Relaxed structures: Pt3Zn3AlSn

In Pt3Zn3AlSn, every Sn atom was replaced by Si, Ge, In or Pb. Each began in the structure of Pt3Zn3AlSn, and the atoms and the lattice relaxed within its symmetry.

Pt3Zn3AlGe (Amm2), held on the lattice of Pt3Zn3AlSn, relaxed in PBE (VASP):
{"group": "Amm2", "cell": {"a": 4.225, "b": 7.323, "c": 8.268}, "sites": [["Al", "2b", 0.5, 0, 0.6394], ["Ge", "2a", 0, 0, 0.3204], ["Pt", "2b", 0.5, 0, 0.1503], ["Pt", "4d", 0, 0.1972, 0.6006], ["Zn", "2a", 0, 0, 0.9107], ["Zn", "4e", 0.5, 0.2387, 0.8889]]}
